Relaxed structures: AgCd2GaSe4

One point defect at a time was put into AgCd2GaSe4: Se vacancy (site 2 of 3); Ag vacancy. The perfect cell has 32 atoms. Its lattice was held, and the atoms relaxed.

AgCd2GaSe4 (Pmn21), relaxed in r2SCAN (VASP):
{"group": "Pmn2_1", "cell": {"a": 8.533, "b": 7.263, "c": 6.945}, "sites": [["Ag", "2a", 0, 0.1573, 0.0003], ["Cd", "4b", 0.2469, 0.3256, 0.4962], ["Ga", "2a", 0, 0.823, 0.5005], ["Se", "2a", 0, 0.1366, 0.6183], ["Se", "2a", 0, 0.8222, 0.1524], ["Se", "4b", 0.2365, 0.6751, 0.6133]]}

A neutral Se vacancy (site 2 of 3) in AgCd2GaSe4 (Pmn21), 32-atom cell, relaxed in r2SCAN (VASP):
31
Lattice="0 7.2625 6.9446 0 -7.2625 6.9446 8.5334 0 6.9446" pbc="T T T"
Se 0 -1.038 2.754
Ga 0 1.173 3.798
Se 0 -6.015 5.907
Se 2.153 -2.255 6.227
Se 4.294 0.976 6.171
Ag 0 0.098 6.264
Ga 4.29 -1.35 6.941
Cd 1.967 2.168 6.862
Ag 0 6.071 7.014
Cd 2.117 -4.845 7.062
Se 0 -0.94 9.343
Se 4.281 -1.344 9.371
Se 4.252 5.918 9.371
Se 1.994 2.311 9.567
Se 1.966 -4.96 9.775
Se 6.567 2.303 9.775
Ag 4.297 -6.149 10.433
Cd 2.029 -2.342 10.384
Ag 4.236 1.113 10.433
Ga 0 1.226 10.417
Cd 6.505 4.921 10.384
Cd 6.41 -2.451 10.504
Cd 2.124 4.812 10.504
Se 2.209 -2.469 13.08
Se 4.24 0.976 13.115
Se 6.324 4.794 13.08
Se 6.38 -2.255 13.171
Cd 6.566 2.168 13.807
Ga 4.243 -1.35 13.886
Cd 6.416 -4.845 14.006
Se 6.539 2.311 16.511

A neutral Se vacancy (site 2 of 3) in AgCd2GaSe4 (Pmn21), 32-atom cell, relaxed in PBEsol (VASP):
31
Lattice="0 7.2227 6.8914 0 -7.2227 6.8914 8.4367 0 6.8914" pbc="T T T"
Se 0 -1.034 2.7
Ga 0 1.138 3.839
Se 0 -6.004 5.88
Se 4.247 1.003 6.102
Se 2.087 -2.212 6.178
Ag 0 -0.027 6.309
Cd 1.891 2.124 6.788
Ga 4.251 -1.323 6.881
Ag 0 6.036 6.946
Cd 2.082 -4.798 7.021
Se 0 -0.933 9.217
Se 4.234 -1.301 9.316
Se 4.203 5.921 9.316
Se 2.001 2.3 9.48
Se 1.961 -4.941 9.716
Se 6.476 2.282 9.716
Cd 2.004 -2.338 10.294
Ga 0 1.226 10.328
Cd 6.432 4.885 10.294
Ag 4.251 -6.11 10.359
Cd 6.345 -2.44 10.416
Ag 4.186 1.113 10.359
Cd 2.092 4.783 10.416
Se 2.152 -2.465 12.976
Se 4.19 1.003 12.993
Se 6.284 4.758 12.976
Se 6.349 -2.212 13.069
Cd 6.546 2.124 13.68
Ga 4.186 -1.323 13.773
Cd 6.355 -4.798 13.912
Se 6.435 2.3 16.372

A neutral Ag vacancy in AgCd2GaSe4 (Pmn21), 32-atom cell, relaxed in r2SCAN (VASP):
31
Lattice="0 7.2625 6.9446 0 -7.2625 6.9446 8.5334 0 6.9446" pbc="T T T"
Se 0 -0.998 2.643
Ga 0 1.281 3.537
Se 0 -5.977 5.903
Se 0 1.049 5.924
Se 4.282 0.992 6.125
Se 2.186 -2.279 6.237
Ga 4.275 -1.321 6.918
Cd 2.082 2.304 6.932
Ag 0 6.116 6.944
Cd 2.172 -4.828 6.958
Se 4.293 -1.292 9.359
Se 0 -0.944 9.419
Se 4.241 5.971 9.359
Se 2.017 -4.894 9.645
Se 2.012 2.374 9.625
Se 6.517 2.369 9.645
Ag 4.278 -6.117 10.403
Cd 2.043 -2.301 10.393
Ag 4.256 1.145 10.403
Ga 0 1.238 10.419
Cd 6.49 4.962 10.393
Cd 6.433 -2.357 10.542
Cd 2.101 4.905 10.542
Se 2.22 -2.385 13.074
Se 4.252 0.992 13.07
Se 6.314 4.877 13.074
Se 6.347 -2.279 13.182
Cd 6.361 -4.828 13.903
Ga 4.258 -1.321 13.862
Cd 6.451 2.304 13.876
Se 6.521 2.374 16.569

A neutral Ag vacancy in AgCd2GaSe4 (Pmn21), 32-atom cell, relaxed in PBEsol (VASP):
31
Lattice="0 7.2227 6.8914 0 -7.2227 6.8914 8.4367 0 6.8914" pbc="T T T"
Se 0 -1.009 2.604
Ga 0 1.266 3.514
Se 0 -5.97 5.878
Se 0 0.986 5.904
Se 4.234 1.004 6.056
Se 2.121 -2.249 6.201
Cd 2.144 -4.787 6.902
Ga 4.229 -1.307 6.865
Cd 2.048 2.295 6.876
Ag 0 6.081 6.896
Se 4.245 -1.26 9.308
Se 0 -0.948 9.3
Se 4.191 5.963 9.308
Se 2.017 2.361 9.55
Se 2.021 -4.867 9.571
Se 6.416 2.356 9.571
Ag 4.228 -6.084 10.328
Cd 2.015 -2.293 10.308
Ag 4.208 1.138 10.328
Ga 0 1.221 10.337
Cd 6.422 4.93 10.308
Cd 6.358 -2.354 10.469
Cd 2.078 4.868 10.469
Se 4.203 1.004 12.947
Se 2.165 -2.375 12.971
Se 6.272 4.848 12.971
Se 6.316 -2.249 13.092
Cd 6.292 -4.787 13.794
Ga 4.208 -1.307 13.756
Cd 6.389 2.295 13.768
Se 6.419 2.361 16.441
